Trigonal LiPdFeF6 from first principles

The starting structure is that of LiPdAlF6 (P-31c), with Al replaced by Fe.

Method
VASP relaxed the atoms and the lattice in PBE+U, with PBE PAW potentials (Li_sv, F, Fe_pv, Pd), a 520 eV cutoff, Gaussian smearing of 0.05 eV, U = 5.3 eV on Fe d and 5×5×3 k-points along the computed cell's own vectors. r2SCAN was run once at that geometry, with no U, from the same starting spins. The spins are collinear and spin–orbit coupling is left out, so no moment has an orbital part. An atom's moment is the part within a sphere round it, so the atoms' moments needn't add up to the cell's. In a test, such moments on V to Ni lay typically 0.2 to 0.4 μB from measured ordered moments. In a test, a search of spin orders like the one below ended with antiparallel spins for three in four known antiferromagnets, and with parallel ones for seven in eight ferromagnets.

Computing times, on virtual CPUs of a shared server
Method | k-points | Work | Runs | Total CPU time
PBE+U (VASP) | 5×5×3 | 1 cell of 18 atoms, relaxed | 3 | 37 min
r2SCAN (VASP) | 5×5×3 | 1 cell of 18 atoms, fixed geometry | 1 | 87 min
A total includes any relaxation, mostly from another method's geometry, and further runs for band edges, spin states, other properties or references, whose cells and meshes can differ.

The PBE+U formation energy is against the pure elements, each relaxed by the same method but with no U on Fe. It includes the fitted corrections of Wang et al. (2021) that the Materials Project uses: −0.462 eV for each F and −2.256 eV for each Fe. In a test on known compounds, such values lay typically 0.05 eV per atom from measured enthalpies, and over 0.18 in one case of ten. It doesn't show whether the crystal is stable against other compounds.

Structure
The crystal is trigonal, P-31c (No. 163), with a = 5.176 Å, c = 9.389 Å. These and the sites are of the conventional cell, and the computed one has 18 atoms.

Element | Site | Position | Spin moment in PBE+U (μB) | Spin moment in r2SCAN (μB)
Li | 2c | 1/3, 2/3, 1/4 | 0.00 | 0.00
F | 12i | 0.3551, 0.0130, 0.3646 | 0.01 | 0.04
Fe | 2d | 2/3, 1/3, 1/4 | 4.37 | 4.23
Pd | 2b | 0, 0, 0 | −1.46 | −1.53

Results
Net spin moment of the 18-atom cell: PBE+U gives 6.00 μB, r2SCAN gives 6.00 μB
Formation energy: PBE+U gives −2.374 eV/atom
Volume: PBE+U gives 12.10 Å³ per atom

In PBE+U the state given has antiparallel spins that don't cancel, and a gap at the computed k-points. Its spins started with sizes of 5 μB on Fe. The crystal was first relaxed from a start with parallel spins, and one other pattern of signs was then tried at that geometry. The first state is the one given. The other had antiparallel spins that cancel, and lay 679 meV per atom of Fe above it. An order that wasn't tried may lie lower. The relaxation kept the symmetry of the atoms and their starting spins. Any distortions of under 0.02 Å were then averaged out.